Relaxed structures: CrCo2Ni9

In CrCo2Ni9, every Co atom was replaced by Fe or Rh. Each began in the structure of CrCo2Ni9, and the atoms and the lattice relaxed within its symmetry.

CrCo2Ni9 (P4/mmm), spin-polarized, relaxed in LDA:
{"group": "P4/mmm", "cell": {"a": 3.429, "c": 10.321}, "sites": [["Co", "2g", 0, 0, 0.3358], ["Cr", "1a", 0, 0, 0], ["Ni", "1c", 0.5, 0.5, 0], ["Ni", "2e", 0, 0.5, 0.5], ["Ni", "2h", 0.5, 0.5, 0.3335], ["Ni", "4i", 0, 0.5, 0.1662]]}

CrCo2Ni9 (P4/mmm), spin-polarized, relaxed in r2SCAN (doubtful):
{"group": "P4/mmm", "cell": {"a": 3.488, "c": 10.648}, "sites": [["Co", "2g", 0, 0, 0.3342], ["Cr", "1a", 0, 0, 0], ["Ni", "1c", 0.5, 0.5, 0], ["Ni", "2e", 0, 0.5, 0.5], ["Ni", "2h", 0.5, 0.5, 0.3352], ["Ni", "4i", 0, 0.5, 0.1708]]}

CrFe2Ni9 (P4/mmm), spin-polarized, relaxed in LDA:
{"group": "P4/mmm", "cell": {"a": 3.445, "c": 10.369}, "sites": [["Cr", "1a", 0, 0, 0], ["Fe", "2g", 0, 0, 0.3341], ["Ni", "1c", 0.5, 0.5, 0], ["Ni", "2e", 0, 0.5, 0.5], ["Ni", "2h", 0.5, 0.5, 0.3333], ["Ni", "4i", 0, 0.5, 0.1659]]}
